Crystal record: KRb3SeTe (R3m)

KRb3SeTe was derived from Rb4SeTe (R-3m) by replacing 25% of the Rb by K in an ordered pattern.

We optimised the atoms and lattice with plane-wave r2SCAN in our DFT code, keeping the symmetry. We then ran the hybrid HSE06 (our DFT code) on the result. For comparison we relaxed it with PBEsol (our DFT code).

Computing times, on virtual CPUs of a shared AMD EPYC server
Method | k-points | One run
r2SCAN (our DFT code) | 5×5×5 | 51 s on 1 CPU
PBEsol (our DFT code) | 5×5×5 | 30 s on 1 CPU
mBEEF (VASP) | 5×5×5 | not given
HSE06 (our DFT code) | 3×3×3 | 40 s on 1 CPU
RS-DDH (our DFT code) | 3×3×3 | 69 s on 1 CPU
RPA@r2SCAN (VASP) | n/a | not given
One run is the wall time to compute the 6-atom cell from scratch, at fixed geometry with those k-points, plus any analysis of its bands, orbitals and charges, which differs between methods. One run of RS-DDH (our DFT code) leaves out the run for its permittivity. The RPA's time for a cell covers about twenty starts of its program, on the primitive cell and several k-meshes, which count as one run.

Spin-orbit coupling is left out of the properties listed below, though the crystal holds Te.

Property | Method and value
Band gap (eV) | r2SCAN gives 2.15, HSE06 gives 2.53, PBEsol gives 1.76
Formation energy (eV/atom) | r2SCAN gives −1.227, PBEsol gives −1.014
Volume per atom (Å³) | r2SCAN gives 46.44, PBEsol gives 44.70
Mean static permittivity | r2SCAN gives 6.0, PBEsol gives 6.5
Bulk modulus (GPa) | PBEsol gives 14
Harmonic-mean electron mass (m_e) | r2SCAN gives 0.328, PBEsol gives 0.304

In r2SCAN the gap is indirect; the valence edge is mainly Te p; the conduction edge is mainly Rb s and K s. The hybrid RS-DDH in our DFT code disagrees on the band gap, giving 3.56 eV.

At 0 K, r2SCAN finds no imaginary vibration at the zone centre. Its r2SCAN energy of mixing from Rb4SeTe and K4SeTe in the R-3m structure is +11 meV/atom. The RPA's numerical error is about 5 meV per atom in a crystal with a clear gap and 15 in one without, or at times three times that, so it doesn't resolve smaller differences. In RPA@r2SCAN (VASP), at the r2SCAN geometry, this crystal's formation energy from the elements is −1.227 eV/atom, and its energy of mixing from Rb4SeTe and K4SeTe in the R-3m structure is 11.3 meV/atom.

The crystal is trigonal (R3m). Its primitive cell in JSON:
{"lattice_angstrom": [[-1.6788, 4.7475, -2.9073], [1.6788, -4.7475, -2.9073], [-8.4119, -4.755, 2.9073]], "species": ["Se", "K", "Rb", "Rb", "Rb", "Te"], "fractional": [[0.9981, 0.499, 0.4971], [0.2563, 0.1282, 0.3845], [0.7412, 0.8706, 0.6118], [0.7596, 0.3798, 0.1394], [0.2417, 0.6209, 0.8626], [0.0031, 0.0016, 0.0047]]}